Relaxed structures: ZrTiN2

The amount of Nb in ZrTiN2 was varied, by putting it in place of one Zr atom in cells of 32 and 16 atoms. In each cell the atoms and the lattice relaxed.

ZrTiN2 (C2/m), relaxed in PBE (Quantum ESPRESSO):
{"group": "C2/m", "cell": {"a": 10.4, "b": 3.138, "c": 5.451, "beta": 99.98}, "sites": [["N", "2a", 0, 0, 0], ["N", "2d", 0, 0.5, 0.5], ["N", "4i", 0.2458, 0, 0.7631], ["Ti", "4i", 0.1304, 0.5, 0.8818], ["Zr", "4i", 0.1238, 0, 0.3682]]}

Nb substituting for Zr in ZrTiN2 (C2/m), 12.5% Nb, relaxed in PBE (Quantum ESPRESSO):
32
Lattice="-5.1881 -4.692 -0.0017 -4.2467 1.5641 -5.355 6.1287 -1.563 -5.3504" pbc="T T T"
N 1.88 -0.003 -10.698
Ti 0.462 -1.521 -10.071
N -0.887 -3.126 -9.443
Nb -2.366 -4.696 -8.761
Zr -2.366 -1.587 -8.738
N -3.765 -3.144 -8.04
N 1.418 -1.556 -8.028
Zr -0.017 -3.142 -7.331
Zr 0.016 -0.003 -7.334
N -1.486 -4.686 -6.638
N -6.661 -3.129 -6.618
N -1.476 -1.557 -6.627
Ti -2.782 -3.127 -5.996
Ti 2.422 -1.548 -5.999
Ti -2.788 0.013 -5.956
N -4.247 -4.69 -5.358
N 0.936 -3.119 -5.356
N -4.248 -1.567 -5.352
Ti -0.499 -4.702 -4.703
Ti -5.738 -3.126 -4.704
Ti -0.522 -1.58 -4.722
N -1.839 -3.13 -4.087
N 3.353 -1.566 -4.082
N -1.829 0.005 -4.076
Zr -3.309 -4.693 -3.386
Zr -3.309 -1.54 -3.382
N -4.713 -3.121 -2.684
N 0.476 -1.565 -2.674
Zr -0.94 -3.122 -1.972
Zr -0.95 0.012 -1.985
N -2.417 -1.575 -1.262
Ti -3.763 -3.163 -0.602

Nb substituting for Zr in ZrTiN2 (C2/m), 25% Nb, relaxed in PBE (Quantum ESPRESSO):
16
Lattice="5.1645 1.5593 0.0015 -0.0001 6.2377 0.0083 -0.9397 3.126 5.3475" pbc="T T T"
Ti 3.775 3.076 0.657
Ti 3.695 6.254 0.663
N 2.401 1.563 1.272
N 2.408 4.68 1.27
Nb 0.928 6.255 1.931
Zr 0.934 3.122 1.971
N -0.45 4.697 2.668
N -0.456 7.793 2.685
Zr 3.275 4.693 3.369
Zr 3.294 7.792 3.365
N 1.798 6.249 4.073
N 1.823 9.359 4.093
Ti 0.505 4.67 4.745
Ti 0.49 7.828 4.75
N 4.217 7.803 5.351
N 4.219 10.914 5.353

Nb substituting for Zr in ZrTiN2 (C2/m), 25% Nb, relaxed in r2SCAN (VASP):
16
Lattice="5.1602 1.5604 0.0036 0.0018 6.2358 0.0123 -0.9367 3.1282 5.3493" pbc="T T T"
Ti 3.8 3.069 0.663
Ti 3.682 6.254 0.671
N 2.416 1.583 1.274
N 2.415 4.665 1.269
Nb 0.928 6.264 1.924
Zr 0.93 3.121 1.971
N -0.458 4.686 2.675
N -0.466 7.807 2.7
Zr 3.263 4.698 3.369
Zr 3.3 7.792 3.37
N 1.808 6.252 4.089
N 1.825 9.358 4.095
Ti 0.508 4.669 4.758
Ti 0.491 7.83 4.76
N 4.208 4.671 5.326
N 4.217 7.806 5.356
